CdSbP (P3m1)

CdSbP was built from HgSbP (P3m1) by replacing Hg by Cd.

Structure relaxed by PBEsol in the program VASP. Relaxed separately: the machine-learned potential PET-OMAD-S, r2SCAN (GPAW) and LDA (GPAW).

Computing times, on virtual CPUs of a shared Intel Xeon server
Method | k-points | One run
PBEsol (VASP) | 11×11×7 | not given
LDA (GPAW) | 11×11×7 | 69 s on 2 CPUs
r2SCAN (GPAW) | 11×11×7 | 3.3 min on 2 CPUs
RPA@r2SCAN (VASP) | n/a | not given
PET-OMAD-S | n/a | under 1 s on 1 CPU
One run is the wall time to compute the 3-atom cell from scratch, at fixed geometry with those k-points, plus any analysis of its bands, orbitals and charges, which differs between methods. The RPA's time for a cell covers about twenty starts of its program, on the primitive cell and several k-meshes, which count as one run.

The formation energy's elemental references include orthorhombic P. The density of states is a broadened average over interpolated bands, and can be 20% or more from the value at the Fermi level itself.

data_CdSbP
_symmetry_space_group_name_H-M 'P3m1'
_symmetry_Int_Tables_number 156
_cell_length_a 3.808
_cell_length_b 3.808
_cell_length_c 5.361
_cell_angle_alpha 90
_cell_angle_beta 90
_cell_angle_gamma 120
loop_
_atom_site_label
_atom_site_fract_x
_atom_site_fract_y
_atom_site_fract_z
P1 0.6667 0.3333 0.676
Sb1 0.3333 0.6667 0.3862
Cd1 0 0 0.9853

Property | Method and value
Formation energy (eV/atom) | PBEsol gives 0.096, PET-OMAD-S gives 0.079, LDA gives 0.092
Volume per atom (Å³) | PBEsol gives 22.45, PET-OMAD-S gives 22.59, r2SCAN gives 23.09, LDA gives 21.64
Bulk modulus (GPa) | PBEsol gives 60, PET-OMAD-S gives 53, r2SCAN gives 56
Density of states at E_F (states/eV per atom) | PBEsol gives 0.34, r2SCAN gives 0.34, LDA gives 0.34
Shear modulus (GPa) | PBEsol gives 25, PET-OMAD-S gives 23, r2SCAN gives 23
Debye temperature from elasticity (K) | PBEsol gives 229, PET-OMAD-S gives 222, r2SCAN gives 224

It has no band gap in PBEsol. r2SCAN in the program VASP has no result, as its relaxation didn't settle in 14 steps. The hybrid HSE06 in the program VASP has no result, as its relaxation didn't settle in 14 steps.

At 0 K, PBEsol finds no imaginary vibration at the zone centre. In PBEsol it is unstable against its elements. The RPA's numerical error is about 5 meV per atom in a crystal with a clear gap and 15 in one without, or at times three times that, so it doesn't resolve smaller differences. In RPA@r2SCAN (VASP), at the PBEsol geometry and so with some strain energy, this crystal's formation energy from the elements is 0.136 eV/atom.